Relaxed structures: PdPS

One point defect at a time was put into PdPS: S vacancy; Pd-on-S antisite; P interstitial. The perfect cell has 24 atoms. Its lattice was held, and the atoms relaxed.

PdPS (P213), relaxed in r2SCAN:
{"group": "P2_13", "cell": {"a": 5.856}, "sites": [["P", "4a", 0.1045, 0.1045, 0.1045], ["Pd", "4a", 0.0117, 0.9883, 0.4883], ["S", "4a", 0.1022, 0.3978, 0.6022]]}

A neutral S vacancy in PdPS (P213), 24-atom cell, relaxed in r2SCAN:
{"group": "R3", "cell": {"a": 8.282, "c": 20.286}, "sites": [["P", "3a", 0, 0, 0.1993], ["P", "3a", 0, 0, 0.7091], ["P", "9b", 0.093, 0.4016, 0.1007], ["P", "9b", 0.0995, 0.4049, 0.5984], ["Pd", "3a", 0, 0, 0.4946], ["Pd", "3a", 0, 0, 0.9933], ["Pd", "9b", 0.1594, 0.3444, 0.3343], ["Pd", "9b", 0.1605, 0.3453, 0.8347], ["S", "3a", 0, 0, 0.3021], ["S", "9b", 0.028, 0.7627, 0.5649], ["S", "9b", 0.0288, 0.7644, 0.0668]]}

A neutral S vacancy in PdPS (P213), 24-atom cell, relaxed in PBEsol:
{"group": "R3", "cell": {"a": 8.185, "c": 20.049}, "sites": [["P", "3a", 0, 0, 0.1973], ["P", "3a", 0, 0, 0.7101], ["P", "9b", 0.0909, 0.4037, 0.1011], ["P", "9b", 0.0974, 0.4069, 0.5989], ["Pd", "3a", 0, 0, 0.4962], ["Pd", "3a", 0, 0, 0.9952], ["Pd", "9b", 0.1607, 0.3407, 0.3336], ["Pd", "9b", 0.1627, 0.343, 0.834], ["S", "3a", 0, 0, 0.3025], ["S", "9b", 0.0256, 0.7615, 0.5648], ["S", "9b", 0.0257, 0.762, 0.0665]]}

A neutral Pd-on-S antisite in PdPS (P213), 24-atom cell, relaxed in r2SCAN:
{"group": "R3", "cell": {"a": 8.282, "c": 20.286}, "sites": [["P", "3a", 0, 0, 0.2015], ["P", "3a", 0, 0, 0.7054], ["P", "9b", 0.0951, 0.4006, 0.0998], ["P", "9b", 0.0986, 0.4033, 0.5973], ["Pd", "3a", 0, 0, 0.494], ["Pd", "3a", 0, 0, 0.8155], ["Pd", "3a", 0, 0, 0.9909], ["Pd", "9b", 0.1584, 0.3434, 0.3344], ["Pd", "9b", 0.1655, 0.3576, 0.8346], ["S", "3a", 0, 0, 0.3038], ["S", "9b", 0.0257, 0.7625, 0.5647], ["S", "9b", 0.0279, 0.7648, 0.0655]]}

A neutral Pd-on-S antisite in PdPS (P213), 24-atom cell, relaxed in PBEsol:
{"group": "R3", "cell": {"a": 8.185, "c": 20.049}, "sites": [["P", "3a", 0, 0, 0.2007], ["P", "3a", 0, 0, 0.7084], ["P", "9b", 0.0927, 0.4018, 0.0998], ["P", "9b", 0.0974, 0.4053, 0.5965], ["Pd", "3a", 0, 0, 0.4949], ["Pd", "3a", 0, 0, 0.8218], ["Pd", "3a", 0, 0, 0.9917], ["Pd", "9b", 0.1603, 0.3417, 0.3338], ["Pd", "9b", 0.1702, 0.3594, 0.8337], ["S", "3a", 0, 0, 0.3052], ["S", "9b", 0.0216, 0.7609, 0.5641], ["S", "9b", 0.0248, 0.7631, 0.0645]]}

A neutral P interstitial in PdPS (P213), 24-atom cell, relaxed in r2SCAN:
25
Lattice="5.856 0 5.856 0 5.856 5.856 -5.856 0 5.856" pbc="T T T"
S -0.5 0.537 3.473
P -3.43 0.477 5.191
P 2.432 0.646 5.243
S 0.644 3.555 5.2
P -2.388 2.424 5.36
Pd -5.669 0.124 5.884
Pd 0.179 0.051 5.898
P -0.441 2.255 6.403
P 0.702 5.191 8.126
S 2.338 2.264 8.184
S -3.506 2.138 8.404
Pd -0.087 2.949 8.641
Pd -2.925 5.713 8.842
Pd 2.943 5.705 8.916
S -0.5 0.536 9.328
P 3.637 3.467 9.269
P -2.269 3.461 9.438
S 0.426 3.543 10.93
Pd -2.838 2.875 11.667
P -0.609 2.307 12.252
S -2.227 5.249 12.347
S 3.754 5.466 12.335
Pd 2.174 3.717 12.512
P 0.697 5.196 13.988
Pd -0.014 2.962 14.505

A neutral P interstitial in PdPS (P213), 24-atom cell, relaxed in PBEsol:
25
Lattice="5.7877 0 5.7877 0 5.7877 5.7877 -5.7877 0 5.7877" pbc="T T T"
S -0.508 0.544 3.445
P -3.405 0.472 5.115
S 0.654 3.525 5.124
P 2.385 0.654 5.165
P -2.367 2.403 5.305
Pd 0.156 0.034 5.807
Pd -5.608 0.106 5.796
P -0.436 2.213 6.342
P 0.714 5.109 8.011
S 2.298 2.223 8.071
S -3.472 2.099 8.299
Pd -0.07 2.895 8.546
Pd -2.869 5.668 8.723
Pd 2.929 5.644 8.795
S -0.518 0.554 9.243
P 3.61 3.441 9.162
P -2.227 3.439 9.343
S 0.428 3.508 10.789
Pd -2.826 2.863 11.552
P -0.618 2.264 12.128
S -2.186 5.17 12.215
S 3.724 5.397 12.197
Pd 2.127 3.697 12.388
P 0.693 5.13 13.819
Pd 0.002 2.905 14.357
